Computed properties of W3VS8 (Imm2)

The starting structure is that of WS2 (P6_3/mmc), with 1/4 of the W replaced by V in one ordered arrangement.

VASP relaxed the cell in PBE+D3(BJ), with PBE PAW potentials (S, V_sv, W_sv), a 500 eV cutoff, Gaussian smearing of 0.1 eV.

Computing times, on virtual CPUs of a shared server
Method | k-points | One run
PBE+D3(BJ) (VASP) | 10×10×10 | 4.3 min on 16 CPUs
One run is the wall time to compute the 12-atom cell from scratch, at fixed geometry with those k-points, plus any analysis of its bands, orbitals and charges, which differs between methods.

The density of states is a broadened average over interpolated bands, and can be 20% or more from the value at the Fermi level itself. The formation energy's elemental references include the S8 molecule. The k-mesh alone can make changes of about 3% in the density of states, so its trend here is hardly resolved.

The crystal is orthorhombic (Imm2). Its primitive cell in POSCAR format:
W3VS8
1.0
3.151 0 0
0 0 5.463
-1.5755 -11.9219 2.7315
S V W
8 1 3
Direct
0.5633 0.111 0.1265
0.316 0.0171 0.6321
0.4367 0.2375 0.8735
0.1841 0.1484 0.3682
0.064 0.5965 0.128
0.8159 0.5165 0.6318
0.936 0.7245 0.872
0.684 0.6492 0.3679
0 0.3304 0
0.7501 0.916 0.5001
0.2499 0.4162 0.4999
0.5 0.8367 0

Formation energy (eV/atom): PBE+D3(BJ) gives −0.955
Volume per atom (Å³): PBE+D3(BJ) gives 17.10
Density of states within 0.4 eV of E_F (states/eV per atom): PBE+D3(BJ) gives 0.24

It has no band gap in PBE+D3(BJ), and the states at the Fermi level are mainly V d and W d. The tight-binding model GFN1-xTB disagrees on the density of states within 0.4 eV of E_F, giving 0.38 states/eV per atom. Local-orbital LDA in the program SIESTA disagrees on the formation energy, giving −1.209 eV/atom.